Trigonal La3Ga6SiGe5 from first principles

This crystal was modelled from LaGa2Ge2 (P-3m1) by replacing 16.7% of the Ge by Si in an ordered pattern.

Method
The geometry is from r2SCAN (our DFT code, 500 eV cutoff) under symmetry constraints. Values from the hybrid HSE06 (our DFT code), PBEsol (our DFT code) and the machine-learned potential PET-OMat-S follow a separate relaxation.

Computing times, on virtual CPUs of a shared AMD EPYC server
Method | k-points | One run
r2SCAN (our DFT code) | 6×6×6 | 2.1 min on 2 CPUs
r2SCAN (GPAW) | 6×6×6 | not given
PBEsol (our DFT code) | 6×6×6 | 2.3 min on 1 CPU
r2SCAN+D3(BJ)+SOC (our DFT code) | 6×6×6 | 2.4 min on 6 CPUs
HSE06 (our DFT code) | 6×6×6 | 1.7 min on 16 CPUs
PET-OMat-S | n/a | under 1 s on 1 CPU
One run is the wall time to compute the 15-atom cell from scratch, at fixed geometry with those k-points, plus any analysis of its bands, orbitals and charges, which differs between methods.

HSE06 tends to make a metal's bands too wide and its moments too large, so a GGA is often nearer to measurement. The density of states is a broadened average over interpolated bands, and can be 20% or more from the value at the Fermi level itself.

Structure
The crystal is trigonal (R3). Its primitive cell in POSCAR format:
La3Ga6SiGe5
1.0
-6.5744 3.7957 0
0 -7.5914 0
4.3829 0 6.8041
Ga Si Ge La
6 1 5 3
Direct
0.2367 0.785 0.355
0.5675 0.4504 0.3512
0.9006 0.117 0.3509
0.1063 0.8836 0.651
0.4341 0.556 0.651
0.7617 0.2114 0.651
0.4809 0.9071 0.7214
0.8154 0.5743 0.723
0.1486 0.2409 0.7228
0.8508 0.7583 0.2757
0.1841 0.4259 0.2757
0.5165 0.0916 0.2757
0.9977 0.9996 0.9984
0.3336 0.6674 0.9984
0.6655 0.3315 0.9984

Properties
Method | Formation energy (eV/atom) | Volume per atom (Å³) | Bulk modulus (GPa) | Density of states within 0.4 eV of E_F (states/eV per atom)
r2SCAN | −0.480 | 22.64 | n/a | 0.32
HSE06 | −0.474 | 22.66 | n/a | 0.27
PBEsol | −0.451 | 22.02 | n/a | 0.36
PET-OMat-S | −0.449 | 23.14 | 60 | n/a

It has no band gap in r2SCAN. It has none in HSE06 either.

Stability
At 0 K, PET-OMat-S finds no imaginary vibration at the zone centre.